Relaxed structures: La5YO9

One point defect at a time was put into La5YO9: O vacancy (site 4 of 9); La vacancy (site 1 of 5). The perfect cell has 45 atoms. Its lattice was held, and the atoms relaxed.

La5YO9 (Cm), relaxed in r2SCAN:
{"group": "Cm", "cell": {"a": 13.858, "b": 3.909, "c": 9.084, "beta": 103.25}, "sites": [["La", "2a", 0.0273, 0.5, 0.8105], ["La", "2a", 0.1376, 0, 0.5231], ["La", "2a", 0.1887, 0, 0.139], ["La", "2a", 0.3113, 0.5, 0.8643], ["La", "2a", 0.3583, 0.5, 0.4747], ["O", "2a", 0.0068, 0, 0.0024], ["O", "2a", 0.0068, 0, 0.6576], ["O", "2a", 0.1544, 0.5, 0.3223], ["O", "2a", 0.1612, 0.5, 0.6707], ["O", "2a", 0.1785, 0.5, 0.9906], ["O", "2a", 0.3348, 0, 0.6678], ["O", "2a", 0.3369, 0, 0.0152], ["O", "2a", 0.3407, 0, 0.3284], ["O", "2a", 0.4877, 0.5, 0.3293], ["Y", "2a", 0.4689, 0, 0.2041]]}

La5YO9 (Cm), relaxed in r2SCAN+D3(BJ):
{"group": "Cm", "cell": {"a": 13.782, "b": 3.902, "c": 9.05, "beta": 102.99}, "sites": [["La", "2a", 0.027, 0.5, 0.811], ["La", "2a", 0.1377, 0, 0.5229], ["La", "2a", 0.1889, 0, 0.1392], ["La", "2a", 0.3114, 0.5, 0.8637], ["La", "2a", 0.3579, 0.5, 0.4746], ["O", "2a", 0.0064, 0, 0.6583], ["O", "2a", 0.0067, 0, 0.0036], ["O", "2a", 0.1549, 0.5, 0.3224], ["O", "2a", 0.1611, 0.5, 0.6706], ["O", "2a", 0.1784, 0.5, 0.9905], ["O", "2a", 0.3343, 0, 0.6674], ["O", "2a", 0.3371, 0, 0.0147], ["O", "2a", 0.3407, 0, 0.3282], ["O", "2a", 0.488, 0.5, 0.3293], ["Y", "2a", 0.4694, 0, 0.2035]]}

A neutral O vacancy (site 4 of 9) in La5YO9 (Cm), 45-atom cell, relaxed in r2SCAN:
44
Lattice="6.9287 -5.8637 -0.0291 6.9287 5.8637 -0.0291 -2.0442 0 8.8513" pbc="T T T"
O 0.059 0 0.042
O 4.622 -3.909 0.143
O 4.622 0 0.119
O 4.622 3.909 0.143
La 9.26 -1.934 1.175
La 2.329 0 1.222
La 9.26 1.934 1.175
Y 6.063 -3.936 1.801
Y 6.073 0 1.781
Y 6.063 3.936 1.801
O 8.35 0 2.686
O 8.413 -3.9 2.817
O 8.413 3.9 2.817
O 4.018 -3.927 2.914
O 6.071 -1.967 2.865
O 4.043 0 2.893
O 13.004 0 2.883
O 6.071 1.967 2.865
O 4.018 3.927 2.914
La 4.013 -1.951 4.195
La 10.857 0 4.221
La 4.013 1.951 4.195
La 7.767 -2.01 4.533
La 7.767 2.01 4.533
La 0.822 0 4.627
O 5.792 -1.876 5.759
O -1.263 0 5.841
O 5.792 1.876 5.759
O 7.793 -3.91 5.898
O 3.354 -3.804 5.947
O 3.283 0 5.89
O 3.354 3.804 5.947
O 7.793 3.91 5.898
La 5.66 -3.875 7.126
La 5.66 3.875 7.126
La 5.544 0 7.202
La 2.529 -1.963 7.643
La 2.529 1.963 7.643
La 9.542 0 7.657
O 7.413 0 8.613
O 0.434 -1.959 8.765
O 4.974 -1.938 8.805
O 4.974 1.938 8.805
O 0.434 1.959 8.765

A neutral O vacancy (site 4 of 9) in La5YO9 (Cm), 45-atom cell, relaxed in PBEsol:
44
Lattice="6.8471 -5.8205 -0.0094 6.8471 5.8205 -0.0094 -1.9953 0 8.7688" pbc="T T T"
O 6.93 -1.922 -0.009
O 0.067 0 0.004
O 6.93 1.922 -0.009
O 4.565 -3.88 0.147
O 4.552 0 0.132
O 4.565 3.88 0.147
La 9.156 -1.918 1.194
La 2.302 0 1.22
La 9.156 1.918 1.194
Y 6.001 -3.893 1.798
Y 6.007 0 1.78
Y 6.001 3.893 1.798
O 8.279 0 2.704
O 8.336 -3.855 2.826
O 8.336 3.855 2.826
O 3.991 -3.893 2.894
O 6.012 -1.944 2.868
O 3.998 0 2.88
O 12.875 0 2.877
O 6.012 1.944 2.868
O 3.991 3.893 2.894
La 3.975 -1.936 4.175
La 10.742 0 4.202
La 3.975 1.936 4.175
La 7.694 -2.001 4.518
La 7.694 2.001 4.518
La 0.829 0 4.582
O 5.743 -1.857 5.735
O 5.743 1.857 5.735
O -1.231 0 5.774
O 3.26 0 5.848
O 7.714 -3.885 5.876
O 3.311 -3.787 5.898
O 3.311 3.787 5.898
O 7.714 3.885 5.876
La 5.607 -3.853 7.081
La 5.607 3.853 7.081
La 5.476 0 7.17
La 2.519 -1.949 7.579
La 9.457 0 7.608
La 2.519 1.949 7.579
O 7.348 0 8.548
O 0.448 -1.946 8.693
O 0.448 1.946 8.693

A neutral O vacancy (site 4 of 9) in La5YO9 (Cm), 45-atom cell, relaxed in r2SCAN+D3(BJ):
44
Lattice="6.8908 -5.8534 -0.0149 6.8908 5.8534 -0.0149 -2.0151 0 8.8232" pbc="T T T"
O 6.974 -1.937 -0.01
O 0.062 0 0.037
O 6.974 1.937 -0.01
O 4.602 -3.902 0.144
O 4.597 0 0.126
O 4.602 3.902 0.144
La 9.214 -1.933 1.194
La 2.318 0 1.226
La 9.214 1.933 1.194
Y 6.043 -3.922 1.801
Y 6.049 0 1.784
Y 6.043 3.922 1.801
O 8.326 0 2.714
O 8.384 -3.89 2.827
O 8.384 3.89 2.827
O 4.01 -3.917 2.91
O 6.05 -1.96 2.876
O 4.026 0 2.893
O 12.949 0 2.892
O 6.05 1.96 2.876
O 4.01 3.917 2.91
La 3.993 -1.947 4.19
La 10.803 0 4.223
La 3.993 1.947 4.19
La 7.738 -1.999 4.544
La 7.738 1.999 4.544
La 0.831 0 4.612
O 5.76 -1.875 5.766
O -1.25 0 5.821
O 5.76 1.875 5.766
O 7.76 -3.904 5.898
O 3.33 -3.809 5.929
O 3.269 0 5.877
O 3.33 3.809 5.929
O 7.76 3.904 5.898
La 5.637 -3.874 7.121
La 5.637 3.874 7.121
La 5.526 0 7.196
La 2.533 -1.959 7.622
La 9.502 0 7.642
La 2.533 1.959 7.622
O 7.385 0 8.608
O 0.447 -1.956 8.741
O 0.447 1.956 8.741

A neutral La vacancy (site 1 of 5) in La5YO9 (Cm), 45-atom cell, spin-polarized, relaxed in r2SCAN:
44
Lattice="6.9287 -5.8637 -0.0291 6.9287 5.8637 -0.0291 -2.0442 0 8.8513" pbc="T T T"
O 13.71 0 -0.044
O 7.027 -2.391 0.075
O 11.507 -1.915 0.115
O 11.507 1.915 0.115
O 7.027 2.391 0.075
La 9.295 -2.039 1.23
La 9.295 2.039 1.23
Y 6.128 -3.931 1.759
Y 6.128 3.931 1.759
Y 6.137 0 1.904
O 13.048 0 2.839
O 4.086 -3.937 2.892
O 6.096 -1.99 2.858
O 4.191 0 2.854
O 8.369 0 2.919
O 6.096 1.99 2.858
O 4.086 3.937 2.892
O 8.413 -3.705 3.031
O 8.413 3.705 3.031
La 3.953 -1.902 4.071
La 10.917 0 4.136
La 3.953 1.902 4.071
La 0.905 0 4.493
La 7.742 -1.97 4.615
La 7.742 1.97 4.615
O 3.219 0 5.689
O 5.595 -1.971 5.816
O -1.255 0 5.78
O 5.595 1.971 5.816
O 7.776 -3.95 5.92
O 10.087 -1.926 5.943
O 7.697 0 5.95
O 10.087 1.926 5.943
O 7.776 3.95 5.92
La 5.695 -3.945 7.111
La 5.524 0 7.099
La 5.695 3.945 7.111
La 2.508 -2.007 7.624
La 9.313 0 7.576
La 2.508 2.007 7.624
O 3.529 0 8.632
O 0.488 -2.001 8.69
O 0.488 2.001 8.69
O 7.182 0 8.783

A neutral La vacancy (site 1 of 5) in La5YO9 (Cm), 45-atom cell, spin-polarized, relaxed in PBEsol:
44
Lattice="6.8471 -5.8205 -0.0094 6.8471 5.8205 -0.0094 -1.9953 0 8.7688" pbc="T T T"
O 9.058 0 0.003
O 6.924 -2.44 0.087
O 11.275 -1.931 0.139
O 11.275 1.931 0.139
O 6.924 2.44 0.087
La 9.135 -2.066 1.238
La 9.135 2.066 1.238
Y 6.017 -3.933 1.677
Y 6.017 3.933 1.677
Y 6.109 0 1.889
O 6.07 -2.005 2.839
O 12.922 0 2.817
O 6.07 2.005 2.839
O 4.039 -3.914 2.851
O 4.2 0 2.869
O 4.039 3.914 2.851
O 8.271 0 2.959
O 8.409 -3.688 3.078
O 8.409 3.688 3.078
La 3.951 -1.912 4.061
La 10.799 0 4.12
La 3.951 1.912 4.061
La 0.917 0 4.448
La 7.674 -1.957 4.629
La 7.674 1.957 4.629
O 3.231 0 5.639
O -1.194 0 5.672
O 5.555 -1.976 5.801
O 5.555 1.976 5.801
O 0.869 -1.882 5.914
O 9.982 -1.9 5.887
O 7.603 0 5.927
O 0.869 1.882 5.914
O 9.982 1.9 5.887
La 5.643 -3.972 7.13
La 5.465 0 7.065
La 5.643 3.972 7.13
La 2.526 -1.97 7.581
La 9.247 0 7.577
La 2.526 1.97 7.581
O 0.539 -1.923 8.64
O 3.481 0 8.567
O 11.438 0 8.606
O 0.539 1.923 8.64

A neutral La vacancy (site 1 of 5) in La5YO9 (Cm), 45-atom cell, spin-polarized, relaxed in r2SCAN+D3(BJ):
44
Lattice="6.8908 -5.8534 -0.0149 6.8908 5.8534 -0.0149 -2.0151 0 8.8232" pbc="T T T"
O 13.648 0 -0.005
O 6.99 -2.368 0.089
O 11.454 -1.91 0.133
O 11.454 1.91 0.133
O 6.99 2.368 0.089
La 9.247 -2.033 1.244
La 9.247 2.033 1.244
Y 6.111 -3.923 1.768
Y 6.111 3.923 1.768
Y 6.104 0 1.908
O 4.066 -3.927 2.893
O 6.066 -1.981 2.867
O 4.154 0 2.853
O 8.335 0 2.92
O 12.977 0 2.861
O 6.066 1.981 2.867
O 4.066 3.927 2.893
O 8.355 -3.706 3.025
O 8.355 3.706 3.025
La 3.936 -1.901 4.074
La 10.859 0 4.148
La 3.936 1.901 4.074
La 0.909 0 4.477
La 7.711 -1.966 4.617
La 7.711 1.966 4.617
O 3.215 0 5.694
O 5.576 -1.968 5.814
O -1.239 0 5.765
O 5.576 1.968 5.814
O 7.749 -3.943 5.917
O 10.049 -1.925 5.939
O 7.673 0 5.942
O 10.049 1.925 5.939
O 7.749 3.943 5.917
La 5.674 -3.938 7.109
La 5.507 0 7.098
La 5.674 3.938 7.109
La 2.513 -1.996 7.61
La 9.287 0 7.57
La 2.513 1.996 7.61
O 3.513 0 8.618
O 0.502 -1.985 8.677
O 0.502 1.985 8.677
O 7.168 0 8.77
